Relaxed structures: NaNiO2

Films of NaNiO2 with (010) faces were cut to different thicknesses. Each has the bulk's composition, and bare surfaces. Indices refer to the conventional cell of the ordered crystal (Pmmn). The in-plane lattice was held at the bulk's, and all atoms relaxed.

NaNiO2 (Pmmn), relaxed in r2SCAN:
{"group": "Pmmn", "origin": 2, "cell": {"a": 2.789, "b": 4.478, "c": 6.236}, "sites": [["Na", "2a", 0.25, 0.25, 0.879], ["Ni", "2a", 0.25, 0.25, 0.3809], ["O", "2b", 0.25, 0.75, 0.4178], ["O", "2b", 0.25, 0.75, 0.8183]]}

NaNiO2 (Pmmn), relaxed in PBEsol:
{"group": "Pmmn", "origin": 2, "cell": {"a": 2.788, "b": 4.522, "c": 6.227}, "sites": [["Na", "2a", 0.25, 0.25, 0.876], ["Ni", "2a", 0.25, 0.25, 0.3796], ["O", "2b", 0.25, 0.75, 0.4216], ["O", "2b", 0.25, 0.75, 0.8187]]}

NaNiO2 (Pmmn), relaxed in r2SCAN+rVV10:
{"group": "Pmmn", "origin": 2, "cell": {"a": 2.784, "b": 4.452, "c": 6.208}, "sites": [["Na", "2a", 0.25, 0.25, 0.8796], ["Ni", "2a", 0.25, 0.25, 0.3808], ["O", "2b", 0.25, 0.75, 0.4168], ["O", "2b", 0.25, 0.75, 0.8191]]}

The (010) surface of NaNiO2 (Pmmn), 4.5 Å film, relaxed in r2SCAN:
8
Lattice="6.2358 0 0 0 2.7896 0 0 0 15.2611" pbc="T T F"
Na 0.686 1.395 6.377
O 2.605 0 6.522
O 5.068 0 6.586
Ni 3.84 1.395 6.656
Ni 2.396 0 8.605
O 1.167 1.395 8.675
O 3.631 1.395 8.739
Na 5.55 0 8.884

The (010) surface of NaNiO2 (Pmmn), 4.5 Å film, relaxed in PBEsol:
8
Lattice="6.227 0 0 0 2.7885 0 0 0 15.2611" pbc="T T F"
Na 0.7 1.394 6.37
O 2.627 0 6.492
O 5.063 0 6.582
Ni 3.842 1.394 6.639
Ni 2.385 0 8.622
O 1.164 1.394 8.679
O 3.6 1.394 8.769
Na 5.527 0 8.891

The (010) surface of NaNiO2 (Pmmn), 4.5 Å film, relaxed in r2SCAN+rVV10:
8
Lattice="6.2085 0 0 0 2.7836 0 0 0 15.2611" pbc="T T F"
Na 0.684 1.392 6.376
O 2.589 0 6.525
O 5.051 0 6.588
Ni 3.824 1.392 6.657
Ni 2.384 0 8.604
O 1.157 1.392 8.673
O 3.619 1.392 8.736
Na 5.525 0 8.885

The (010) surface of NaNiO2 (Pmmn), 6.8 Å film, spin-polarized, relaxed in r2SCAN:
12
Lattice="6.2358 0 0 0 2.7896 0 0 0 17.5222" pbc="T T F"
Na 0.767 1.395 6.397
O 5.116 0 6.482
O 2.623 0 6.609
Ni 3.885 1.395 6.629
Ni 2.334 0 8.761
Na 5.511 0 8.761
O 1.082 1.395 8.761
O 3.612 1.395 8.761
O 2.623 0 10.914
Ni 3.885 1.395 10.893
O 5.116 0 11.041
Na 0.767 1.395 11.125

The (010) surface of NaNiO2 (Pmmn), 6.8 Å film, spin-polarized, relaxed in PBEsol (doubtful):
12
Lattice="6.227 0 0 0 2.7885 0 0 0 17.5222" pbc="T T F"
O 5.068 0 6.4
Na 0.732 1.394 6.384
Ni 3.861 1.394 6.572
O 2.615 0 6.753
Ni 2.408 0 8.761
Na 5.5 0 8.761
O 1.154 1.394 8.761
O 3.654 1.394 8.761
O 2.615 0 10.77
Ni 3.861 1.394 10.951
O 5.068 0 11.123
Na 0.732 1.394 11.138

The (010) surface of NaNiO2 (Pmmn), 6.8 Å film, spin-polarized, relaxed in r2SCAN+rVV10:
12
Lattice="6.2085 0 0 0 2.7836 0 0 0 17.5222" pbc="T T F"
Na 0.763 1.392 6.401
O 5.098 0 6.489
O 2.608 0 6.618
Ni 3.869 1.392 6.637
Ni 2.322 0 8.761
Na 5.487 0 8.761
O 1.072 1.392 8.761
O 3.6 1.392 8.761
O 2.608 0 10.904
Ni 3.869 1.392 10.885
O 5.098 0 11.033
Na 0.763 1.392 11.121

The (010) surface of NaNiO2 (Pmmn), 9.0 Å film, relaxed in r2SCAN:
16
Lattice="6.2358 0 0 0 2.7896 0 0 0 19.7832" pbc="T T F"
O 5.199 0 6.414
Na 0.848 1.395 6.363
Ni 3.986 1.395 6.569
O 2.752 0 6.811
Na 5.561 0 8.714
O 1.219 1.395 8.703
Ni 2.474 0 8.78
O 3.732 1.395 9.016
O 2.504 0 10.768
Ni 3.762 1.395 11.003
O 5.017 0 11.081
Na 0.675 1.395 11.069
O 3.484 1.395 12.973
Ni 2.25 0 13.215
Na 5.388 0 13.42
O 1.036 1.395 13.37

The (010) surface of NaNiO2 (Pmmn), 9.0 Å film, relaxed in PBEsol:
16
Lattice="6.227 0 0 0 2.7885 0 0 0 19.7832" pbc="T T F"
O 5.19 0 6.382
Na 0.863 1.394 6.357
Ni 3.991 1.394 6.553
O 2.772 0 6.796
Na 5.548 0 8.714
O 1.22 1.394 8.685
Ni 2.475 0 8.775
O 3.724 1.394 9.022
O 2.503 0 10.761
Ni 3.752 1.394 11.008
O 5.007 0 11.098
Na 0.679 1.394 11.07
O 3.455 1.394 12.987
Ni 2.236 0 13.23
Na 5.364 0 13.427
O 1.037 1.394 13.401

The (010) surface of NaNiO2 (Pmmn), 9.0 Å film, relaxed in r2SCAN+rVV10:
16
Lattice="6.2085 0 0 0 2.7836 0 0 0 19.7832" pbc="T T F"
O 5.178 0 6.428
Na 0.842 1.392 6.372
Ni 3.966 1.392 6.582
O 2.731 0 6.823
Na 5.539 0 8.72
O 1.206 1.392 8.71
Ni 2.46 0 8.785
O 3.718 1.392 9.016
O 2.49 0 10.767
Ni 3.749 1.392 10.998
O 5.003 0 11.073
Na 0.67 1.392 11.063
O 3.478 1.392 12.961
Ni 2.243 0 13.201
Na 5.367 0 13.412
O 1.03 1.392 13.355

The (010) surface of NaNiO2 (Pmmn), 11.3 Å film, relaxed in r2SCAN:
20
Lattice="6.2358 0 0 0 2.7896 0 0 0 22.0443" pbc="T T F"
O 5.138 0 6.385
Na 0.805 1.395 6.368
Ni 3.931 1.395 6.522
O 2.716 0 6.746
Na 5.46 0 8.693
O 1.122 1.395 8.707
Ni 2.374 0 8.793
O 3.616 1.395 9.093
O 2.493 0 11.022
O 5.02 0 11.022
Na 0.665 1.395 11.022
Ni 3.759 1.395 11.022
O 3.616 1.395 12.951
Ni 2.374 0 13.252
O 1.122 1.395 13.338
Na 5.46 0 13.351
O 2.716 0 15.298
Ni 3.931 1.395 15.522
O 5.138 0 15.659
Na 0.805 1.395 15.676

The (010) surface of NaNiO2 (Pmmn), 11.3 Å film, relaxed in PBEsol:
20
Lattice="6.227 0 0 0 2.7885 0 0 0 22.0443" pbc="T T F"
O 5.133 0 6.35
Na 0.821 1.394 6.357
Ni 3.937 1.394 6.5
O 2.738 0 6.729
Na 5.437 0 8.687
O 1.118 1.394 8.688
Ni 2.364 0 8.792
O 3.593 1.394 9.096
O 2.483 0 11.022
O 5.007 0 11.022
Na 0.661 1.394 11.022
Ni 3.744 1.394 11.022
O 3.593 1.394 12.948
Ni 2.364 0 13.252
Na 5.437 0 13.357
O 1.118 1.394 13.357
O 2.738 0 15.315
Ni 3.937 1.394 15.544
O 5.133 0 15.694
Na 0.821 1.394 15.688

The (010) surface of NaNiO2 (Pmmn), 11.3 Å film, relaxed in r2SCAN+rVV10:
20
Lattice="6.2085 0 0 0 2.7836 0 0 0 22.0443" pbc="T T F"
O 5.118 0 6.406
Na 0.799 1.392 6.382
Ni 3.911 1.392 6.545
O 2.696 0 6.769
Na 5.44 0 8.704
O 1.112 1.392 8.72
Ni 2.362 0 8.803
O 3.606 1.392 9.098
O 2.48 0 11.022
O 5.008 0 11.022
Na 0.662 1.392 11.022
Ni 3.748 1.392 11.022
O 3.606 1.392 12.946
Ni 2.362 0 13.241
Na 5.44 0 13.34
O 1.112 1.392 13.325
O 2.696 0 15.275
Ni 3.911 1.392 15.499
O 5.118 0 15.638
Na 0.799 1.392 15.662
